Relaxed structures: MgZnHf2O6

Biaxial strain was applied to MgZnHf2O6 in the (0001) plane. Positive strain is tensile. The atoms and the rest of the lattice relaxed, so that the only stress is the imposed one.

MgZnHf2O6 (R3), relaxed in r2SCAN (VASP):
{"group": "R3", "cell": {"a": 5.304, "c": 14.06}, "sites": [["Hf", "3a", 0, 0, 0.1465], ["Hf", "3a", 0, 0, 0.8557], ["Mg", "3a", 0, 0, 0.6443], ["O", "9b", 0.0099, 0.7062, 0.7506], ["O", "9b", 0.0309, 0.3612, 0.9131], ["Zn", "3a", 0, 0, 0.3624]]}

MgZnHf2O6 (R3), -0.8% biaxial strain in the (0001) plane, relaxed in r2SCAN (VASP):
{"group": "R3", "cell": {"a": 5.262, "c": 14.147}, "sites": [["Hf", "3a", 0, 0, 0.1442], ["Hf", "3a", 0, 0, 0.8537], ["Mg", "3a", 0, 0, 0.3548], ["O", "9b", 0.0017, 0.3051, 0.7534], ["O", "9b", 0.0391, 0.6758, 0.9161], ["Zn", "3a", 0, 0, 0.6389]]}

MgZnHf2O6 (R3), -0.8% biaxial strain in the (0001) plane, relaxed in PBEsol (VASP):
{"group": "R3", "cell": {"a": 5.26, "c": 14.116}, "sites": [["Hf", "3a", 0, 0, 0.1444], ["Hf", "3a", 0, 0, 0.8537], ["Mg", "3a", 0, 0, 0.3552], ["O", "9b", 0.0024, 0.3044, 0.7533], ["O", "9b", 0.0388, 0.675, 0.916], ["Zn", "3a", 0, 0, 0.639]]}

MgZnHf2O6 (R3), -1.6% biaxial strain in the (0001) plane, relaxed in r2SCAN (VASP):
{"group": "R3", "cell": {"a": 5.219, "c": 14.24}, "sites": [["Hf", "3a", 0, 0, 0.1461], ["Hf", "3a", 0, 0, 0.8559], ["Mg", "3a", 0, 0, 0.6462], ["O", "9b", 0.0082, 0.7051, 0.7506], ["O", "9b", 0.0291, 0.362, 0.9135], ["Zn", "3a", 0, 0, 0.3596]]}

MgZnHf2O6 (R3), -1.6% biaxial strain in the (0001) plane, relaxed in PBEsol (VASP):
{"group": "R3", "cell": {"a": 5.217, "c": 14.212}, "sites": [["Hf", "3a", 0, 0, 0.1443], ["Hf", "3a", 0, 0, 0.8539], ["Mg", "3a", 0, 0, 0.3542], ["O", "9b", 0.0011, 0.304, 0.7532], ["O", "9b", 0.0382, 0.6741, 0.916], ["Zn", "3a", 0, 0, 0.6403]]}

MgZnHf2O6 (R3), -2.4% biaxial strain in the (0001) plane, relaxed in r2SCAN (VASP):
{"group": "R3", "cell": {"a": 5.177, "c": 14.335}, "sites": [["Hf", "3a", 0, 0, 0.1459], ["Hf", "3a", 0, 0, 0.856], ["Mg", "3a", 0, 0, 0.6472], ["O", "9b", 0.001, 0.3052, 0.2469], ["O", "9b", 0.0073, 0.7045, 0.7506], ["Zn", "3a", 0, 0, 0.3584]]}

MgZnHf2O6 (R3), -2.4% biaxial strain in the (0001) plane, relaxed in PBEsol (VASP):
{"group": "R3", "cell": {"a": 5.175, "c": 14.312}, "sites": [["Hf", "3a", 0, 0, 0.1442], ["Hf", "3a", 0, 0, 0.854], ["Mg", "3a", 0, 0, 0.3531], ["O", "9b", 0.0298, 0.3628, 0.4197], ["O", "9b", 0.0375, 0.6731, 0.9159], ["Zn", "3a", 0, 0, 0.6417]]}

MgZnHf2O6 (R3), -2.4% biaxial strain in the (0001) plane, other dimensions held, relaxed in r2SCAN (VASP):
{"group": "R3", "cell": {"a": 5.177, "c": 14.06}, "sites": [["Hf", "3a", 0, 0, 0.1452], ["Hf", "3a", 0, 0, 0.8568], ["Mg", "3a", 0, 0, 0.6465], ["O", "9b", 0.0022, 0.3053, 0.2473], ["O", "9b", 0.0068, 0.705, 0.7501], ["Zn", "3a", 0, 0, 0.3593]]}

MgZnHf2O6 (R3), -2.4% biaxial strain in the (0001) plane, other dimensions held, relaxed in PBEsol (VASP):
{"group": "R3", "cell": {"a": 5.175, "c": 14.023}, "sites": [["Hf", "3a", 0, 0, 0.1432], ["Hf", "3a", 0, 0, 0.8548], ["Mg", "3a", 0, 0, 0.354], ["O", "9b", 0.0309, 0.3627, 0.4193], ["O", "9b", 0.0381, 0.6725, 0.9165], ["Zn", "3a", 0, 0, 0.6407]]}
